Computed properties of ZrMo2Ga4 (I4/mmm)

This crystal was built from ZrV2Ga4 (I4/mmm) by replacing V by Mo.

Structure relaxed by r2SCAN in our DFT code. Relaxed separately: PBEsol (our DFT code), the machine-learned potential PET-OMat-S and r2SCAN-L (VASP).

Computing times, on virtual CPUs of a shared Intel Xeon server
Method | k-points | One run
r2SCAN (our DFT code) | 10×10×10 | 1.7 min on 1 CPU
PBEsol (our DFT code) | 10×10×10 | 74 s on 1 CPU
LAK (VASP) | 10×10×10 | not given
r2SCAN-L (VASP) | 10×10×10 | not given
PET-OMat-S | n/a | under 1 s on 1 CPU
PBEsol+DMFT (w2dynamics) | 10×10×10 | not given
One run is the wall time to compute the 7-atom cell from scratch, at fixed geometry with those k-points, plus any analysis of its bands, orbitals and charges, which differs between methods. DMFT's k-points and times are for primitive cells, which can have fewer atoms, and one run covers its bands and all the iterations of its loop.

r2SCAN-L is an orbital-free form of r2SCAN, which takes the density's Laplacian in place of the kinetic energy density. The density of states is a broadened average over interpolated bands, and can be 20% or more from the value at the Fermi level itself.

Property | Method and value
Formation energy (eV/atom) | r2SCAN gives −0.338, PBEsol gives −0.341, PET-OMat-S gives −0.272, r2SCAN-L gives −0.283
Volume per atom (Å³) | r2SCAN gives 16.08, PBEsol gives 15.82, PET-OMat-S gives 16.41, r2SCAN-L gives 16.22
Bulk modulus (GPa) | r2SCAN gives 163, PBEsol gives 165, PET-OMat-S gives 143
Density of states within 0.4 eV of E_F (states/eV per atom) | r2SCAN gives 0.49, PBEsol gives 0.53, r2SCAN-L gives 0.53
Shear modulus (GPa) | r2SCAN gives 78, PBEsol gives 78, PET-OMat-S gives 86
Debye temperature from elasticity (K) | r2SCAN gives 403, PBEsol gives 402, PET-OMat-S gives 423

It has no band gap in r2SCAN, and the states at the Fermi level are mainly Mo d and Zr d. Dynamical mean-field theory (PBEsol+DMFT in w2dynamics; U = 3.2 eV and J = 0.53 eV on Mo d) describes the paramagnet at 600 K. Such results depend on U and J. The paramagnet is a Fermi liquid. It has a mass enhancement of 1.1 and no large unscreened d moment.

At 0 K, PBEsol finds no imaginary vibration at the zone centre.

data_ZrMo2Ga4
_symmetry_space_group_name_H-M 'I4/mmm'
_symmetry_Int_Tables_number 139
_cell_length_a 6.5
_cell_length_b 6.5
_cell_length_c 5.33
_cell_angle_alpha 90
_cell_angle_beta 90
_cell_angle_gamma 90
loop_
_atom_site_label
_atom_site_fract_x
_atom_site_fract_y
_atom_site_fract_z
Mo1 0 0.5 0.25
Ga1 0.3045 0.3045 0
Zr1 0 0 0